Relaxed structures: TaPt5

Films of TaPt5 were cut with (010) or (100) faces. Each has the bulk's composition, and bare surfaces. The in-plane lattice was held at the bulk's, and all atoms relaxed.

The (100) surface of TaPt5 (Cmmm), 9.8 Å film, relaxed in r2SCAN:
30
Lattice="4.0098 0 0 0 11.8338 0 0 0 20.8257" pbc="T T F"
Pt 2.005 4.07 6.511
Pt 2.005 7.764 6.511
Pt 2.005 0 6.552
Pt 0 1.978 6.564
Ta 0 5.917 6.559
Pt 0 9.856 6.564
Ta 0 0 8.31
Pt 0 4.048 8.449
Pt 2.005 5.917 8.448
Pt 0 7.786 8.449
Pt 2.005 1.977 8.469
Pt 2.005 9.856 8.469
Pt 2.005 0 10.413
Pt 0 1.843 10.413
Pt 2.005 3.974 10.413
Ta 0 5.917 10.413
Pt 2.005 7.86 10.413
Pt 0 9.991 10.413
Pt 2.005 1.977 12.357
Pt 0 4.048 12.377
Pt 2.005 5.917 12.378
Pt 0 7.786 12.377
Pt 2.005 9.856 12.357
Ta 0 0 12.516
Pt 2.005 0 14.273
Pt 0 1.978 14.261
Pt 2.005 4.07 14.314
Ta 0 5.917 14.267
Pt 2.005 7.764 14.314
Pt 0 9.856 14.261

The (100) surface of TaPt5 (Cmmm), 9.8 Å film, relaxed in PBEsol:
30
Lattice="3.9798 0 0 0 11.7892 0 0 0 20.8257" pbc="T T F"
Pt 1.99 0 6.567
Pt 0 1.977 6.576
Pt 1.99 4.024 6.55
Ta 0 5.895 6.571
Pt 1.99 7.765 6.55
Pt 0 9.812 6.576
Ta 0 0 8.33
Pt 1.99 5.895 8.448
Pt 1.99 1.963 8.474
Pt 0 4.023 8.462
Pt 0 7.766 8.462
Pt 1.99 9.826 8.474
Pt 1.99 0 10.413
Pt 0 1.851 10.413
Pt 1.99 3.956 10.413
Ta 0 5.895 10.413
Pt 1.99 7.833 10.413
Pt 0 9.938 10.413
Pt 1.99 1.963 12.352
Pt 0 4.023 12.363
Pt 1.99 5.895 12.377
Pt 0 7.766 12.363
Pt 1.99 9.826 12.352
Ta 0 0 12.496
Pt 0 1.977 14.25
Pt 0 9.812 14.25
Pt 1.99 0 14.258
Pt 1.99 4.024 14.276
Ta 0 5.895 14.254
Pt 1.99 7.765 14.276
